Monoclinic Zr8Co6PdPt from first principles

This crystal was derived from Ti4Co3Pt (R-3m) by replacing 50% of the Pt by Pd in an ordered pattern, then replacing Ti by Zr.

r2SCAN: meta-GGA DFT (our DFT code), gave the structure
SevenNet-l3i5: machine-learned potential, relaxed for itself

Computing times, on virtual CPUs of a shared AMD EPYC server
Method | k-points | One run
r2SCAN (our DFT code) | 7×4×4 | 2.9 min on 2 CPUs
TM (VASP) | 7×4×4 | not given
r2SCAN (our DFT code, second run) | 7×4×4 | 1.9 min on 2 CPUs
SevenNet-l3i5 | n/a | under 1 s on 1 CPU
PBEsol+DMFT (w2dynamics) | 8×4×4 | not given
One run is the wall time to compute the 16-atom cell from scratch, at fixed geometry with those k-points, plus any analysis of its bands, orbitals and charges, which differs between methods. DMFT's k-points and times are for primitive cells, which can have fewer atoms, and one run covers its bands and all the iterations of its loop.

r2SCAN tends to overstate a metal's moments. Bulk Zr8Co6PdPt was computed with parallel spins. At its relaxed geometry under PBEsol, the lower of two antiparallel starts ends within 15 meV per magnetic atom, so the true order is left open. That test may not hold for r2SCAN, which finds much larger moments.

data_Zr8Co6PdPt
_symmetry_space_group_name_H-M 'P2/m'
_symmetry_Int_Tables_number 10
_cell_length_a 7.952
_cell_length_b 4.597
_cell_length_c 7.968
_cell_angle_alpha 90
_cell_angle_beta 109.53
_cell_angle_gamma 90
loop_
_atom_site_label
_atom_site_fract_x
_atom_site_fract_y
_atom_site_fract_z
Zr1 0.3661 0 0.1233
Zr2 0.366 0.5 0.6205
Zr3 0.1159 0.5 0.8718
Zr4 0.1178 0 0.3728
Co1 0 0 0
Co2 0 0.5 0.5
Co3 0.2485 0 0.7497
Co4 0.2486 0.5 0.249
Pd1 0.5 0 0.5
Pt1 0.5 0.5 0

Property | r2SCAN | SevenNet-l3i5
Formation energy (eV/atom) | −0.433 | −0.416
Spin moment per atom (μB) | 0.41 | n/a
Volume per atom (Å³) | 17.16 | 17.02
Bulk modulus (GPa) | 140 | 147

It has no band gap in r2SCAN, and the states at the Fermi level are mainly Zr d. PBEsol in the program GPAW has no result, as it didn't converge within the allowed steps. The hybrid HSE06 in our DFT code has no result, as its electronic state failed the program's own checks. Dynamical mean-field theory (PBEsol+DMFT in w2dynamics; U = 7.3 eV and J = 0.88 eV on Co d; U = 5.1 eV and J = 0.7 eV on Pd d) describes the paramagnet at 600 K. Such results depend on U and J. The paramagnet is a Fermi liquid. It has a mass enhancement of 1.7 and no large unscreened d moment.

At 0 K, SevenNet-l3i5 finds it unstable, with imaginary vibration in a supercell of 32 atoms (down to 63i cm⁻¹).